Relaxed structures: TiO2

Films of TiO2 with (001) faces were cut to different thicknesses. Each has the bulk's composition, and bare surfaces. The in-plane lattice was held at the bulk's, and all atoms relaxed.

The (001) surface of TiO2 (P21/c), 5.0 Å film, relaxed in r2SCAN (VASP):
12
Lattice="4.8094 0 0 0 4.8761 0 0 0 17.6098" pbc="T T F"
O 0.572 1.557 6.705
O 2.977 3.995 6.705
Ti 1.69 0.419 7.515
Ti 4.095 2.857 7.515
O 3.116 1.412 8.216
O 0.711 3.85 8.216
O 1.071 1.026 9.394
O 3.476 3.464 9.394
Ti 2.497 2.019 10.095
Ti 0.092 4.457 10.095
O 3.615 0.881 10.905
O 1.21 3.319 10.905

The (001) surface of TiO2 (P21/c), 7.5 Å film, relaxed in r2SCAN (VASP):
18
Lattice="4.8094 0 0 0 4.8761 0 0 0 20.1191" pbc="T T F"
O 0.494 1.49 6.648
O 2.899 3.928 6.648
Ti 1.608 0.355 7.465
Ti 4.013 2.793 7.465
O 3.033 1.35 8.189
O 0.628 3.788 8.189
O 0.943 1.009 9.299
O 3.348 3.447 9.299
Ti 2.316 2.007 10.06
Ti 4.721 4.445 10.06
O 3.689 1.009 10.82
O 1.285 3.447 10.82
O 1.6 1.35 11.93
O 4.005 3.788 11.93
Ti 3.025 0.355 12.654
Ti 0.62 2.793 12.654
O 4.138 1.49 13.471
O 1.734 3.928 13.471

The (001) surface of TiO2 (P21/c), 10.0 Å film, relaxed in r2SCAN (VASP):
24
Lattice="4.8094 0 0 0 4.8761 0 0 0 22.6284" pbc="T T F"
O 0.409 1.549 6.602
O 2.813 3.987 6.602
Ti 1.521 0.415 7.42
Ti 3.926 2.853 7.42
O 2.949 1.407 8.146
O 0.544 3.845 8.146
O 0.853 1.073 9.246
O 3.258 3.511 9.246
Ti 2.23 2.066 10.012
Ti 4.635 4.504 10.012
O 3.601 1.069 10.795
O 1.197 3.507 10.795
O 1.477 1.369 11.834
O 3.882 3.807 11.834
Ti 2.848 0.372 12.616
Ti 0.443 2.81 12.616
O 4.225 1.365 13.382
O 1.821 3.803 13.382
O 2.13 1.031 14.482
O 4.534 3.469 14.482
Ti 3.557 2.023 15.208
Ti 1.152 4.461 15.208
O 4.67 0.889 16.026
O 2.265 3.327 16.026
